Relaxed structures: Mo4S5Se3

Biaxial strain was applied to Mo4S5Se3 in the (100) plane. Positive strain is tensile. Indices refer to the conventional cell of the ordered crystal (Cm). On the hexagonal axes of the simpler crystal in which S and Se aren't told apart, (100) is of the type {0001}. The atoms and the rest of the lattice relaxed, so that the only stress is the imposed one.

Mo4S5Se3 (Cm), relaxed in PBE+D3(BJ) (VASP):
{"group": "Cm", "cell": {"a": 25.249, "b": 3.196, "c": 5.533, "beta": 102.64}, "sites": [["Mo", "2a", 0.1258, 0, 0.4565], ["Mo", "2a", 0.1259, 0.5, 0.9621], ["Mo", "2a", 0.3779, 0, 0.0447], ["Mo", "2a", 0.378, 0.5, 0.5443], ["S", "2a", 0.0628, 0.5, 0.2296], ["S", "2a", 0.1878, 0, 0.8541], ["S", "2a", 0.189, 0.5, 0.3562], ["S", "2a", 0.4402, 0, 0.7739], ["S", "2a", 0.4403, 0.5, 0.2728], ["Se", "2a", 0.0561, 0, 0.7229], ["Se", "2a", 0.3081, 0.5, 0.1414], ["Se", "2a", 0.3082, 0, 0.6415]]}

Mo4S5Se3 (Cm), -1.2% biaxial strain in the (100) plane, relaxed in PBE+D3(BJ) (VASP):
{"group": "Cm", "cell": {"a": 25.344, "b": 3.157, "c": 5.466, "beta": 102.44}, "sites": [["Mo", "2a", 0.122, 0, 0.4558], ["Mo", "2a", 0.1221, 0.5, 0.9554], ["Mo", "2a", 0.3742, 0, 0.0382], ["Mo", "2a", 0.3742, 0.5, 0.5431], ["S", "2a", 0.0594, 0, 0.727], ["S", "2a", 0.0596, 0.5, 0.2259], ["S", "2a", 0.3108, 0, 0.6436], ["S", "2a", 0.3119, 0.5, 0.1455], ["S", "2a", 0.4374, 0, 0.7705], ["Se", "2a", 0.1921, 0.5, 0.3589], ["Se", "2a", 0.1922, 0, 0.8589], ["Se", "2a", 0.4442, 0.5, 0.2773]]}

Mo4S5Se3 (Cm), -2.4% biaxial strain in the (100) plane, relaxed in PBE+D3(BJ) (VASP):
{"group": "Cm", "cell": {"a": 25.441, "b": 3.119, "c": 5.4, "beta": 102.25}, "sites": [["Mo", "2a", 0.1258, 0, 0.4571], ["Mo", "2a", 0.1259, 0.5, 0.9615], ["Mo", "2a", 0.3779, 0, 0.0447], ["Mo", "2a", 0.378, 0.5, 0.5443], ["S", "2a", 0.0624, 0.5, 0.2292], ["S", "2a", 0.1884, 0, 0.8548], ["S", "2a", 0.1894, 0.5, 0.3565], ["S", "2a", 0.4407, 0, 0.7746], ["S", "2a", 0.4409, 0.5, 0.2733], ["Se", "2a", 0.0555, 0, 0.7223], ["Se", "2a", 0.3075, 0.5, 0.1409], ["Se", "2a", 0.3077, 0, 0.6409]]}

Mo4S5Se3 (Cm), -3.6% biaxial strain in the (100) plane, relaxed in PBE+D3(BJ) (VASP):
{"group": "Cm", "cell": {"a": 25.545, "b": 3.081, "c": 5.333, "beta": 102.04}, "sites": [["Mo", "2a", 0.1258, 0, 0.4574], ["Mo", "2a", 0.1259, 0.5, 0.9611], ["Mo", "2a", 0.3779, 0, 0.0448], ["Mo", "2a", 0.378, 0.5, 0.5443], ["S", "2a", 0.0622, 0.5, 0.2289], ["S", "2a", 0.1887, 0, 0.8551], ["S", "2a", 0.1896, 0.5, 0.3566], ["S", "2a", 0.4409, 0, 0.7749], ["S", "2a", 0.4411, 0.5, 0.2736], ["Se", "2a", 0.0553, 0, 0.722], ["Se", "2a", 0.3073, 0.5, 0.1407], ["Se", "2a", 0.3074, 0, 0.6406]]}

Mo4S5Se3 (Cm), -3.6% biaxial strain in the (100) plane, other dimensions held, relaxed in PBE+D3(BJ) (VASP):
{"group": "Cm", "cell": {"a": 25.206, "b": 3.081, "c": 5.333, "beta": 102.19}, "sites": [["Mo", "2a", 0.1258, 0, 0.4573], ["Mo", "2a", 0.1259, 0.5, 0.9612], ["Mo", "2a", 0.3779, 0, 0.0449], ["Mo", "2a", 0.3781, 0.5, 0.5444], ["S", "2a", 0.0613, 0.5, 0.2281], ["S", "2a", 0.1895, 0, 0.8558], ["S", "2a", 0.1904, 0.5, 0.3574], ["S", "2a", 0.4418, 0, 0.7758], ["S", "2a", 0.442, 0.5, 0.2742], ["Se", "2a", 0.0544, 0, 0.7213], ["Se", "2a", 0.3064, 0.5, 0.1399], ["Se", "2a", 0.3066, 0, 0.6399]]}
